Relaxed structures: Mg2PdGa3

In Mg2PdGa3, one Ga atom in 18 was replaced by Al or Cd. All runs used one cell of 36 atoms, in which the atoms and the lattice relaxed.

Mg2PdGa3 (P63/mmc), relaxed in r2SCAN+rVV10:
{"group": "P6_3/mmc", "cell": {"a": 5.214, "c": 8.464}, "sites": [["Ga", "6h", 0.1694, 0.3389, 0.25], ["Mg", "4f", "1/3", "2/3", 0.5596], ["Pd", "2a", 0, 0, 0]]}

Mg2PdGa3 (P63/mmc), relaxed in HSE06:
{"group": "P6_3/mmc", "cell": {"a": 5.261, "c": 8.508}, "sites": [["Ga", "6h", 0.1691, 0.3383, 0.75], ["Mg", "4f", "1/3", "2/3", 0.0594], ["Pd", "2a", 0, 0, 0]]}

Mg2PdGa3 (P63/mmc), relaxed in HSE03:
{"group": "P6_3/mmc", "cell": {"a": 5.27, "c": 8.518}, "sites": [["Ga", "6h", 0.1692, 0.3383, 0.75], ["Mg", "4f", "1/3", "2/3", 0.0595], ["Pd", "2a", 0, 0, 0]]}

Al substituting for Ga in Mg2PdGa3 (P63/mmc), 1 in 18, relaxed in r2SCAN:
{"group": "Amm2", "cell": {"a": 8.487, "b": 15.71, "c": 9.061}, "sites": [["Al", "2b", 0.5, 0, 0.4982], ["Ga", "2a", 0, 0, 0.1642], ["Ga", "4d", 0, 0.0816, 0.917], ["Ga", "4d", 0, 0.0849, 0.4174], ["Ga", "4d", 0, 0.1671, 0.6646], ["Ga", "4d", 0, 0.2489, 0.4201], ["Ga", "4e", 0.5, 0.0832, 0.7422], ["Ga", "4e", 0.5, 0.0849, 0.2478], ["Ga", "4e", 0.5, 0.1641, 0.0019], ["Ga", "4e", 0.5, 0.2481, 0.2501], ["Mg", "4c", 0.1904, 0, 0.6659], ["Mg", "4c", 0.3092, 0, 0.9995], ["Mg", "8f", 0.1904, 0.1666, 0.1671], ["Mg", "8f", 0.3099, 0.1672, 0.5008], ["Pd", "4c", 0.2516, 0, 0.337], ["Pd", "8f", 0.2499, 0.1672, 0.8349]]}

Al substituting for Ga in Mg2PdGa3 (P63/mmc), 1 in 18, relaxed in PBEsol:
{"group": "Amm2", "cell": {"a": 8.465, "b": 15.694, "c": 9.046}, "sites": [["Al", "2b", 0.5, 0, 0.4984], ["Ga", "2a", 0, 0, 0.1643], ["Ga", "4d", 0, 0.0818, 0.9174], ["Ga", "4d", 0, 0.0848, 0.4177], ["Ga", "4d", 0, 0.1669, 0.6648], ["Ga", "4d", 0, 0.2487, 0.4195], ["Ga", "4e", 0.5, 0.0833, 0.7424], ["Ga", "4e", 0.5, 0.0848, 0.2477], ["Ga", "4e", 0.5, 0.1642, 0.0018], ["Ga", "4e", 0.5, 0.2481, 0.25], ["Mg", "4c", 0.19, 0, 0.6662], ["Mg", "4c", 0.3098, 0, 0.9994], ["Mg", "8f", 0.1902, 0.1666, 0.167], ["Mg", "8f", 0.3101, 0.1673, 0.5007], ["Pd", "4c", 0.2515, 0, 0.3368], ["Pd", "8f", 0.2499, 0.1672, 0.8349]]}

Al substituting for Ga in Mg2PdGa3 (P63/mmc), 1 in 18, relaxed in HSE06:
{"group": "Amm2", "cell": {"a": 8.509, "b": 15.785, "c": 9.113}, "sites": [["Al", "2b", 0.5, 0, 0.4982], ["Ga", "2a", 0, 0, 0.1648], ["Ga", "4d", 0, 0.0813, 0.9156], ["Ga", "4d", 0, 0.0844, 0.4182], ["Ga", "4d", 0, 0.1681, 0.6651], ["Ga", "4d", 0, 0.2491, 0.4205], ["Ga", "4e", 0.5, 0.0837, 0.7413], ["Ga", "4e", 0.5, 0.0848, 0.2481], ["Ga", "4e", 0.5, 0.1635, 0.0015], ["Ga", "4e", 0.5, 0.2481, 0.2506], ["Mg", "4c", 0.1904, 0, 0.666], ["Mg", "4c", 0.3092, 0, 0.9992], ["Mg", "8f", 0.1905, 0.1664, 0.167], ["Mg", "8f", 0.3098, 0.1673, 0.5005], ["Pd", "4c", 0.252, 0, 0.3374], ["Pd", "8f", 0.2499, 0.1671, 0.835]]}

Al substituting for Ga in Mg2PdGa3 (P63/mmc), 1 in 18, relaxed in HSE03:
{"group": "Amm2", "cell": {"a": 8.516, "b": 15.817, "c": 9.124}, "sites": [["Al", "2b", 0.5, 0, 0.4982], ["Ga", "2a", 0, 0, 0.1648], ["Ga", "4d", 0, 0.0814, 0.9157], ["Ga", "4d", 0, 0.0843, 0.4188], ["Ga", "4d", 0, 0.1681, 0.6651], ["Ga", "4d", 0, 0.2488, 0.4198], ["Ga", "4e", 0.5, 0.0836, 0.7413], ["Ga", "4e", 0.5, 0.0848, 0.2483], ["Ga", "4e", 0.5, 0.1635, 0.0016], ["Ga", "4e", 0.5, 0.2481, 0.2504], ["Mg", "4c", 0.1905, 0, 0.666], ["Mg", "4c", 0.3094, 0, 0.9992], ["Mg", "8f", 0.1903, 0.1663, 0.1668], ["Mg", "8f", 0.31, 0.1673, 0.5005], ["Pd", "4c", 0.2519, 0, 0.3376], ["Pd", "8f", 0.2499, 0.1671, 0.835]]}

Cd substituting for Ga in Mg2PdGa3 (P63/mmc), 1 in 18, relaxed in r2SCAN:
{"group": "Amm2", "cell": {"a": 8.515, "b": 15.681, "c": 9.151}, "sites": [["Cd", "2a", 0, 0, 0.1596], ["Ga", "2b", 0.5, 0, 0.5087], ["Ga", "4d", 0, 0.0816, 0.9055], ["Ga", "4d", 0, 0.0847, 0.4194], ["Ga", "4d", 0, 0.1696, 0.6625], ["Ga", "4d", 0, 0.2495, 0.419], ["Ga", "4e", 0.5, 0.0831, 0.7496], ["Ga", "4e", 0.5, 0.0841, 0.2504], ["Ga", "4e", 0.5, 0.1656, 0.0027], ["Ga", "4e", 0.5, 0.2478, 0.2492], ["Mg", "4c", 0.1916, 0, 0.6644], ["Mg", "4c", 0.3118, 0, 0.9975], ["Mg", "8f", 0.1922, 0.1675, 0.1676], ["Mg", "8f", 0.3092, 0.1667, 0.4996], ["Pd", "4c", 0.2557, 0, 0.3475], ["Pd", "8f", 0.2503, 0.1679, 0.8319]]}

Cd substituting for Ga in Mg2PdGa3 (P63/mmc), 1 in 18, relaxed in PBEsol:
{"group": "Amm2", "cell": {"a": 8.497, "b": 15.64, "c": 9.131}, "sites": [["Cd", "2a", 0, 0, 0.1593], ["Ga", "2b", 0.5, 0, 0.5084], ["Ga", "4d", 0, 0.0816, 0.9057], ["Ga", "4d", 0, 0.0847, 0.4191], ["Ga", "4d", 0, 0.1697, 0.6627], ["Ga", "4d", 0, 0.2495, 0.4188], ["Ga", "4e", 0.5, 0.0829, 0.7502], ["Ga", "4e", 0.5, 0.0841, 0.2504], ["Ga", "4e", 0.5, 0.1662, 0.0027], ["Ga", "4e", 0.5, 0.2481, 0.2484], ["Mg", "4c", 0.1911, 0, 0.6647], ["Mg", "4c", 0.3115, 0, 0.9977], ["Mg", "8f", 0.1916, 0.1673, 0.1674], ["Mg", "8f", 0.3094, 0.1667, 0.4996], ["Pd", "4c", 0.2554, 0, 0.3475], ["Pd", "8f", 0.2504, 0.1678, 0.8321]]}

Cd substituting for Ga in Mg2PdGa3 (P63/mmc), 1 in 18, relaxed in r2SCAN+rVV10:
{"group": "Amm2", "cell": {"a": 8.49, "b": 15.634, "c": 9.113}, "sites": [["Cd", "2a", 0, 0, 0.1594], ["Ga", "2b", 0.5, 0, 0.5086], ["Ga", "4d", 0, 0.0816, 0.9056], ["Ga", "4d", 0, 0.0847, 0.4192], ["Ga", "4d", 0, 0.1695, 0.6625], ["Ga", "4d", 0, 0.2493, 0.4188], ["Ga", "4e", 0.5, 0.0828, 0.7503], ["Ga", "4e", 0.5, 0.0842, 0.2504], ["Ga", "4e", 0.5, 0.1661, 0.0028], ["Ga", "4e", 0.5, 0.248, 0.2486], ["Mg", "4c", 0.1916, 0, 0.6647], ["Mg", "4c", 0.3115, 0, 0.998], ["Mg", "8f", 0.1921, 0.1674, 0.1673], ["Mg", "8f", 0.3091, 0.1667, 0.4996], ["Pd", "4c", 0.2557, 0, 0.3471], ["Pd", "8f", 0.2504, 0.1679, 0.8321]]}

Cd substituting for Ga in Mg2PdGa3 (P63/mmc), 1 in 18, relaxed in HSE06:
{"group": "Amm2", "cell": {"a": 8.544, "b": 15.768, "c": 9.192}, "sites": [["Cd", "2a", 0, 0, 0.1596], ["Ga", "2b", 0.5, 0, 0.5086], ["Ga", "4d", 0, 0.0814, 0.9046], ["Ga", "4d", 0, 0.0845, 0.4189], ["Ga", "4d", 0, 0.1697, 0.6628], ["Ga", "4d", 0, 0.2499, 0.4199], ["Ga", "4e", 0.5, 0.0837, 0.7491], ["Ga", "4e", 0.5, 0.0841, 0.2505], ["Ga", "4e", 0.5, 0.1651, 0.0024], ["Ga", "4e", 0.5, 0.2478, 0.2504], ["Mg", "4c", 0.1917, 0, 0.6638], ["Mg", "4c", 0.3117, 0, 0.9973], ["Mg", "8f", 0.1921, 0.1677, 0.1676], ["Mg", "8f", 0.3092, 0.1665, 0.4995], ["Pd", "4c", 0.256, 0, 0.3475], ["Pd", "8f", 0.2501, 0.168, 0.8322]]}

Cd substituting for Ga in Mg2PdGa3 (P63/mmc), 1 in 18, relaxed in HSE03:
{"group": "Amm2", "cell": {"a": 8.551, "b": 15.788, "c": 9.21}, "sites": [["Cd", "2a", 0, 0, 0.1596], ["Ga", "2b", 0.5, 0, 0.5086], ["Ga", "4d", 0, 0.0814, 0.9047], ["Ga", "4d", 0, 0.0846, 0.419], ["Ga", "4d", 0, 0.1696, 0.6629], ["Ga", "4d", 0, 0.2498, 0.4197], ["Ga", "4e", 0.5, 0.0835, 0.7494], ["Ga", "4e", 0.5, 0.0841, 0.2505], ["Ga", "4e", 0.5, 0.1654, 0.0025], ["Ga", "4e", 0.5, 0.2479, 0.2499], ["Mg", "4c", 0.1916, 0, 0.6639], ["Mg", "4c", 0.3118, 0, 0.9973], ["Mg", "8f", 0.192, 0.1678, 0.1675], ["Mg", "8f", 0.3092, 0.1665, 0.4993], ["Pd", "4c", 0.2559, 0, 0.3477], ["Pd", "8f", 0.2502, 0.168, 0.8323]]}
